Relaxed structures: Pb2NbTiO6

A uniaxial stress strained Pb2NbTiO6 along [110]. Positive strain is tensile. The atoms and the rest of the lattice relaxed, so that the only stress is the imposed one.

Pb2NbTiO6 (P4/mmm), +1% uniaxial strain along [110], spin-polarized, relaxed in PBE (VASP):
{"group": "Cmmm", "cell": {"a": 5.672, "b": 5.756, "c": 8.042}, "sites": [["Nb", "2b", 0, 0.5, 0], ["O", "4e", 0.25, 0.25, 0], ["O", "4f", 0.25, 0.25, 0.5], ["O", "4l", 0, 0.5, 0.2516], ["Pb", "4k", 0, 0, 0.2685], ["Ti", "2c", 0, 0.5, 0.5]]}

Pb2NbTiO6 (P4/mmm), +2% uniaxial strain along [110], spin-polarized, relaxed in PBE (VASP):
{"group": "Cmmm", "cell": {"a": 5.646, "b": 5.813, "c": 8.026}, "sites": [["Nb", "2b", 0, 0.5, 0], ["O", "4e", 0.25, 0.25, 0], ["O", "4f", 0.25, 0.25, 0.5], ["O", "4l", 0, 0.5, 0.2516], ["Pb", "4k", 0, 0, 0.2686], ["Ti", "2c", 0, 0.5, 0.5]]}

Pb2NbTiO6 (P4/mmm), +3% uniaxial strain along [110], spin-polarized, relaxed in PBE (VASP):
{"group": "Cmmm", "cell": {"a": 5.624, "b": 5.87, "c": 8.009}, "sites": [["Nb", "2b", 0, 0.5, 0], ["O", "4e", 0.25, 0.25, 0], ["O", "4f", 0.25, 0.25, 0.5], ["O", "4l", 0, 0.5, 0.2517], ["Pb", "4k", 0, 0, 0.2687], ["Ti", "2c", 0, 0.5, 0.5]]}

Pb2NbTiO6 (P4/mmm), +3% uniaxial strain along [110], other dimensions held, spin-polarized, relaxed in PBE (VASP):
{"group": "Cmmm", "cell": {"a": 5.699, "b": 5.87, "c": 8.057}, "sites": [["Nb", "2b", 0, 0.5, 0], ["O", "4e", 0.25, 0.25, 0], ["O", "4f", 0.25, 0.25, 0.5], ["O", "4l", 0, 0.5, 0.2513], ["Pb", "4k", 0, 0, 0.2691], ["Ti", "2c", 0, 0.5, 0.5]]}
